Relaxed structures: In3GaN4

Films of In3GaN4 with (010) faces were cut to different thicknesses. Each has the bulk's composition, and bare surfaces. Indices refer to the conventional cell of the ordered crystal (Cm). On the hexagonal axes of the simpler crystal in which Ga and In aren't told apart, (010) is of the type {11-20}. The in-plane lattice was held at the bulk's, and all atoms relaxed.

In3GaN4 (Cm), relaxed in PBEsol (VASP):
{"group": "Cm", "cell": {"a": 12.669, "b": 3.442, "c": 5.98, "beta": 117.91}, "sites": [["Ga", "2a", 0.2483, 0.5, 0.4104], ["In", "2a", 0.0048, 0, 0.3378], ["In", "2a", 0.2497, 0, 0.9204], ["In", "2a", 0.4938, 0, 0.8277], ["N", "2a", 0.0601, 0, 0.73], ["N", "2a", 0.0726, 0.5, 0.2344], ["N", "2a", 0.2993, 0, 0.6141], ["N", "2a", 0.3112, 0.5, 0.1651]]}

The (010) surface of In3GaN4 (Cm), 3.4 Å film, relaxed in PBEsol (VASP):
16
Lattice="11.195 0.0001 0 -0.0263 5.98 0 0 0 14.7214" pbc="T T F"
N 4.871 1.018 5.974
N 1.836 4.917 6.357
In 2.903 0.7 6.521
In 5.816 5.254 6.498
N 7.832 5.081 6.805
N 10.259 1.024 7.073
In -0.017 5.197 7.18
Ga 2.877 3.718 7.3
Ga 8.487 0.728 7.422
In 5.593 2.207 7.541
N 4.648 4.014 7.648
N 2.248 2.091 7.917
In 0.232 2.264 8.224
In 8.488 3.69 8.201
N 7.447 1.927 8.364
N 10.456 4.008 8.747

The (010) surface of In3GaN4 (Cm), 5.2 Å film, relaxed in PBEsol (VASP):
24
Lattice="11.195 0.0001 0 -0.0263 5.98 0 0 0 16.4428" pbc="T T F"
N 4.914 1.147 6.351
N 10.319 0.977 6.461
N 7.701 5.004 6.465
In 2.896 0.88 6.639
N 2.13 4.903 6.564
In 0.073 5.125 6.604
In 5.652 5.204 6.6
Ga 8.518 0.683 6.794
N 7.741 1.818 8.221
In 5.552 2.047 8.221
In 11.121 1.977 8.221
N 2.09 2.149 8.221
In 8.331 3.895 8.221
Ga 2.732 4.014 8.221
N 4.732 4.044 8.221
N 10.453 3.969 8.221
Ga 8.518 0.683 9.649
In 2.896 0.88 9.804
In 0.073 5.125 9.839
In 5.652 5.204 9.842
N 2.13 4.903 9.878
N 10.319 0.977 9.981
N 7.701 5.004 9.977
N 4.914 1.147 10.092

The (010) surface of In3GaN4 (Cm), 6.9 Å film, relaxed in PBEsol (VASP):
32
Lattice="11.195 0.0001 0 -0.0263 5.98 0 0 0 18.1641" pbc="T T F"
N 4.925 1.103 6.254
N 10.313 0.988 6.525
N 7.719 5.058 6.516
N 2.112 4.904 6.598
In 5.661 5.177 6.594
In 2.922 0.855 6.659
In 0.07 5.148 6.707
Ga 8.526 0.722 6.925
In 5.589 2.016 8.07
Ga 2.759 3.96 8.145
N 4.748 3.998 8.136
In 11.145 2.006 8.198
N 2.107 2.108 8.18
In 8.35 3.937 8.198
N 7.759 1.861 8.281
N 10.467 3.999 8.297
N 4.883 1.009 9.867
N 2.148 4.851 9.883
In 2.765 0.947 9.966
Ga 8.37 0.97 10.019
N 10.358 1.008 10.028
In 5.534 4.996 9.967
N 7.691 5.098 9.984
In -0.021 5.006 10.094
Ga 2.915 3.712 11.239
In 5.68 2.158 11.457
In 8.507 3.845 11.505
N 7.722 1.914 11.566
N 2.135 2.068 11.648
In 0.077 2.187 11.57
N 4.702 3.978 11.64
N 10.51 4.093 11.911

The (010) surface of In3GaN4 (Cm), 8.6 Å film, relaxed in PBEsol (VASP):
40
Lattice="11.195 0.0001 0 -0.0263 5.98 0 0 0 19.8855" pbc="T T F"
N 4.944 1.123 6.302
N 10.305 0.983 6.459
N 7.713 5.036 6.487
N 2.13 4.934 6.647
In 0.081 5.152 6.628
In 5.662 5.184 6.609
In 2.941 0.883 6.687
Ga 8.526 0.697 6.892
In 5.597 2.019 8.139
In 11.135 1.982 8.158
N 2.099 2.146 8.2
In 8.352 3.922 8.188
Ga 2.762 3.998 8.222
N 4.748 4.002 8.165
N 10.471 3.976 8.194
N 7.771 1.838 8.281
Ga 8.394 0.915 9.943
In 2.765 1.025 9.943
N 10.379 0.973 9.943
N 4.9 1.058 9.943
N 2.201 4.875 9.943
In 0.012 4.965 9.943
In 5.517 5.002 9.943
N 7.688 5.041 9.943
N 7.771 1.838 11.605
In 5.597 2.019 11.746
In 11.135 1.982 11.727
N 2.099 2.146 11.686
In 8.352 3.922 11.698
Ga 2.762 3.998 11.663
N 4.748 4.002 11.72
N 10.471 3.976 11.691
Ga 8.526 0.697 12.994
In 2.941 0.883 13.198
N 2.13 4.934 13.239
In 0.081 5.152 13.257
In 5.662 5.184 13.277
N 10.305 0.983 13.426
N 7.713 5.036 13.399
N 4.944 1.123 13.583
